Relaxed structures: Pd2NiAu

The amount of Ag in Pd2NiAu was varied, by putting it in place of one Au atom in cells of 32 and 16 atoms. In each cell the atoms and the lattice relaxed.

Pd2NiAu (P4/mmm), spin-polarized, relaxed in HSE06:
{"group": "P4/mmm", "cell": {"a": 2.837, "c": 7.402}, "sites": [["Au", "1b", 0, 0, 0.5], ["Ni", "1a", 0, 0, 0], ["Pd", "2h", 0.5, 0.5, 0.2248]]}

Pd2NiAu (P4/mmm), spin-polarized, relaxed in HSE12s (doubtful: it relaxed to a cell whose proportions differ from the given one's by over 8%):
{"group": "P4/mmm", "cell": {"a": 2.938, "c": 7.016}, "sites": [["Au", "1b", 0, 0, 0.5], ["Ni", "1a", 0, 0, 0], ["Pd", "2h", 0.5, 0.5, 0.2239]]}

Ag substituting for Au in Pd2NiAu (P4/mmm), 12.5% Ag, spin-polarized, relaxed in r2SCAN:
{"group": "I4/mmm", "cell": {"a": 7.965, "c": 14.726}, "sites": [["Ag", "2a", 0, 0, 0], ["Au", "2b", 0, 0, 0.5], ["Au", "4c", 0, 0.5, 0], ["Au", "8h", 0.2497, 0.2497, 0], ["Ni", "4d", 0, 0.5, 0.25], ["Ni", "4e", 0, 0, 0.25], ["Ni", "8f", 0.25, 0.25, 0.25], ["Pd", "16n", 0, 0.2501, 0.3595], ["Pd", "16n", 0, 0.2501, 0.1392]]}

Ag substituting for Au in Pd2NiAu (P4/mmm), 12.5% Ag, spin-polarized, relaxed in PBEsol:
{"group": "I4/mmm", "cell": {"a": 7.848, "c": 14.731}, "sites": [["Ag", "2a", 0, 0, 0], ["Au", "2b", 0, 0, 0.5], ["Au", "4c", 0, 0.5, 0], ["Au", "8h", 0.2492, 0.2492, 0], ["Ni", "4d", 0, 0.5, 0.25], ["Ni", "4e", 0, 0, 0.2498], ["Ni", "8f", 0.25, 0.25, 0.25], ["Pd", "16n", 0, 0.25, 0.3612], ["Pd", "16n", 0, 0.25, 0.139]]}

Ag substituting for Au in Pd2NiAu (P4/mmm), 25% Ag, spin-polarized, relaxed in r2SCAN:
{"group": "I4/mmm", "cell": {"a": 5.647, "c": 14.618}, "sites": [["Ag", "2a", 0, 0, 0], ["Au", "2b", 0, 0, 0.5], ["Au", "4c", 0, 0.5, 0], ["Ni", "4d", 0, 0.5, 0.25], ["Ni", "4e", 0, 0, 0.2489], ["Pd", "16m", 0.2496, 0.2496, 0.3598]]}

Ag substituting for Au in Pd2NiAu (P4/mmm), 25% Ag, spin-polarized, relaxed in PBEsol:
{"group": "I4/mmm", "cell": {"a": 5.55, "c": 14.719}, "sites": [["Ag", "2a", 0, 0, 0], ["Au", "2b", 0, 0, 0.5], ["Au", "4c", 0, 0.5, 0], ["Ni", "4d", 0, 0.5, 0.25], ["Ni", "4e", 0, 0, 0.2492], ["Pd", "16m", 0.2498, 0.2498, 0.3612]]}

Ag substituting for Au in Pd2NiAu (P4/mmm), 25% Ag, spin-polarized, relaxed in HSE06:
{"group": "I4/mmm", "cell": {"a": 5.718, "c": 14.612}, "sites": [["Ag", "2a", 0, 0, 0], ["Au", "2b", 0, 0, 0.5], ["Au", "4c", 0, 0.5, 0], ["Ni", "4d", 0, 0.5, 0.25], ["Ni", "4e", 0, 0, 0.2491], ["Pd", "16m", 0.2494, 0.2494, 0.362]]}

Ag substituting for Au in Pd2NiAu (P4/mmm), 25% Ag, spin-polarized, relaxed in HSE12s:
{"group": "I4/mmm", "cell": {"a": 5.818, "c": 14.312}, "sites": [["Ag", "2a", 0, 0, 0], ["Au", "2b", 0, 0, 0.5], ["Au", "4c", 0, 0.5, 0], ["Ni", "4d", 0, 0.5, 0.25], ["Ni", "4e", 0, 0, 0.2491], ["Pd", "16m", 0.2492, 0.2492, 0.362]]}
